Relaxed structures: Sr2RuSnO6

In Sr2RuSnO6, every Sn atom was replaced by Hf or Pb. Each began in the structure of Sr2RuSnO6, and the atoms and the lattice relaxed within its symmetry.

Sr2RuSnO6 (I4/m), spin-polarized, relaxed in LDA (VASP):
{"group": "I4/m", "cell": {"a": 5.53, "c": 8.055}, "sites": [["O", "4e", 0, 0, 0.2452], ["O", "8h", 0.1909, 0.6985, 0], ["Ru", "2a", 0, 0, 0], ["Sn", "2b", 0, 0, 0.5], ["Sr", "4d", 0, 0.5, 0.25]]}

Sr2RuPbO6 (I4/m), spin-polarized, unstable to distortion according to a learned potential, relaxed in LDA (VASP):
{"group": "I4/m", "cell": {"a": 5.62, "c": 8.384}, "sites": [["O", "4e", 0, 0, 0.2336], ["O", "8h", 0.159, 0.692, 0], ["Pb", "2b", 0, 0, 0.5], ["Ru", "2a", 0, 0, 0], ["Sr", "4d", 0, 0.5, 0.25]]}

Sr2RuPbO6 (I4/m), spin-polarized, unstable to distortion according to a learned potential, relaxed in r2SCAN (GPAW):
{"group": "I4/m", "cell": {"a": 5.71, "c": 8.415}, "sites": [["O", "4e", 0, 0, 0.2336], ["O", "8h", 0.1678, 0.696, 0], ["Pb", "2b", 0, 0, 0.5], ["Ru", "2a", 0, 0, 0], ["Sr", "4d", 0, 0.5, 0.25]]}

Sr2RuPbO6 (I4/m), spin-polarized, unstable to distortion according to a learned potential, relaxed in PBE (CP2K):
{"group": "I4/m", "cell": {"a": 5.83, "c": 8.688}, "sites": [["O", "4e", 0, 0, 0.2301], ["O", "8h", 0.149, 0.6969, 0], ["Pb", "2b", 0, 0, 0.5], ["Ru", "2a", 0, 0, 0], ["Sr", "4d", 0, 0.5, 0.25]]}

Sr2RuPbO6 (I4/m), held on the lattice of Sr2RuSnO6, spin-polarized, relaxed in LDA (VASP):
{"group": "I4/m", "cell": {"a": 5.53, "c": 8.055}, "sites": [["O", "4e", 0, 0, 0.2373], ["O", "8h", 0.1668, 0.6911, 0], ["Pb", "2b", 0, 0, 0.5], ["Ru", "2a", 0, 0, 0], ["Sr", "4d", 0, 0.5, 0.25]]}

Sr2RuPbO6 (I4/m), held on the lattice of Sr2RuSnO6, spin-polarized, relaxed in PBE (CP2K):
{"group": "I4/m", "cell": {"a": 5.701, "c": 8.282}, "sites": [["O", "4e", 0, 0, 0.2345], ["O", "8h", 0.1608, 0.6932, 0], ["Pb", "2b", 0, 0, 0.5], ["Ru", "2a", 0, 0, 0], ["Sr", "4d", 0, 0.5, 0.25]]}
